Crystal record: WZrO4 (Imm2)

This crystal was modelled from WTiO4 (Pmn21; itself made from TiO2 by substitution) by replacing Ti by Mo, then replacing Mo by Zr.

The geometry is from PBEsol (our DFT code, 420 eV cutoff) under symmetry constraints. Single-point runs followed with r2SCAN (GPAW).

Computing times, on virtual CPUs of a shared Intel Xeon server
Method | k-points | One run
PBEsol (our DFT code) | 12×12×12 | 3.7 min on 1 CPU
r2SCAN (GPAW) | 12×12×12 | not given
One run is the wall time to compute the 6-atom cell from scratch, at fixed geometry with those k-points, plus any analysis of its bands, orbitals and charges, which differs between methods.

The density of states is a broadened average over interpolated bands, and can be 20% or more from the value at the Fermi level itself.

Property | Method and value
Formation energy (eV/atom) | PBEsol gives −2.322
Volume per atom (Å³) | PBEsol gives 19.84
Bulk modulus (GPa) | PBEsol gives 130
Density of states at E_F (states/eV per atom) | PBEsol gives 0.64, r2SCAN gives 0.57
Shear modulus (GPa) | PBEsol gives 12
Debye temperature from elasticity (K) | PBEsol gives 203
Highest phonon at Γ (cm⁻¹) | PBEsol gives 819

It has no band gap in PBEsol, and the states at the Fermi level are mainly W d. r2SCAN in our DFT code has no result, as its cell changes shape by over a third as it relaxes. The hybrid HSE06 in our DFT code has no result, as it relaxes the parent to another structure.

At 0 K, PBEsol finds no imaginary vibration at the zone centre.

The crystal is orthorhombic, Imm2 (No. 44), with a = 3.966 Å, b = 6.416 Å, c = 9.358 Å. Its sites are O 2b (0, 1/2, 0.085), 4d (0, 0.244, 0.744), 2a (0, 0, 0.428); Zr 2b (1/2, 0, 0.360); W 2a (0, 0, 0.638).